Relaxed structures: ScPt6In

In ScPt6In, a fraction x of the Pt atoms was replaced by Au. Every composition used one cell of 16 atoms with 12 of these sites, and the atoms and the lattice relaxed.

ScPt6In (P4/mmm), relaxed in PBEsol (Quantum ESPRESSO):
{"group": "P4/mmm", "cell": {"a": 3.971, "c": 7.929}, "sites": [["In", "1b", 0, 0, 0.5], ["Pt", "1c", 0.5, 0.5, 0], ["Pt", "1d", 0.5, 0.5, 0.5], ["Pt", "4i", 0, 0.5, 0.2455], ["Sc", "1a", 0, 0, 0]]}

ScPt6In (P4/mmm), relaxed in vdW-DF2 (VASP):
{"group": "P4/mmm", "cell": {"a": 4.161, "c": 8.332}, "sites": [["In", "1b", 0, 0, 0.5], ["Pt", "1c", 0.5, 0.5, 0], ["Pt", "1d", 0.5, 0.5, 0.5], ["Pt", "4i", 0, 0.5, 0.2423], ["Sc", "1a", 0, 0, 0]]}

Sc2Pt11AuIn2 (I4/mmm), relaxed in vdW-DF2 (VASP):
{"group": "I4/mmm", "cell": {"a": 5.921, "c": 16.617}, "sites": [["Au", "2a", 0, 0, 0], ["In", "4d", 0, 0.5, 0.25], ["Pt", "2b", 0, 0, 0.5], ["Pt", "4e", 0, 0, 0.2484], ["Pt", "16m", 0.2485, 0.2485, 0.3781], ["Sc", "4c", 0, 0.5, 0]]}
